Crystal record: NbRu2Al (P4/mmm)

The starting structure is that of RuAl (Pm-3m), with half of the Al replaced by Nb in one ordered arrangement.

The geometry is from PBE (Quantum ESPRESSO, 40 Ry cutoff) under symmetry constraints. Values from the machine-learned potential MACE-MPA-0 follow a separate relaxation.

Computing times, on virtual CPUs of a shared server
Method | k-points | One run
PBE (Quantum ESPRESSO) | 11×11×6 | 68 s on 2 CPUs
MACE-MPA-0 | n/a | under 1 s on 1 CPU
One run is the wall time to compute the 4-atom cell from scratch, at fixed geometry with those k-points, plus any analysis of its bands, orbitals and charges, which differs between methods.

The density of states is a broadened average over interpolated bands, and can be 20% or more from the value at the Fermi level itself. The Fermi velocity is from interpolated bands, which at times puts it 10 to 20% too low.

The crystal is tetragonal (P4/mmm). Its primitive cell in extended XYZ format, in Å:
4
Lattice="3.1131 0 0 0 3.1131 0 0 0 6.1042" pbc="T T T"
Al 0 0 0
Nb 0 0 3.052
Ru 1.557 1.557 1.492
Ru 1.557 1.557 4.613

At 0 K, PBE finds no imaginary vibration at the zone centre.

Property | PBE | MACE-MPA-0
Formation energy (eV/atom) | −0.575 | −0.569
Volume per atom (Å³) | 14.79 | 14.95
Bulk modulus (GPa) | n/a | 262
Density of states at E_F (states/eV per atom) | 0.31 | n/a
Shear modulus (GPa) | n/a | 118
Debye temperature from elasticity (K) | n/a | 490
Highest phonon at Γ (cm⁻¹) | 360 | 350
Mean Fermi velocity (10⁵ m/s) | 4.2 | n/a

It has no band gap in PBE, and the states at the Fermi level are mainly Ru d and Nb d.

A sample of this composition has been made, with a cell that fits Fm-3m (Mondal et al., 2018).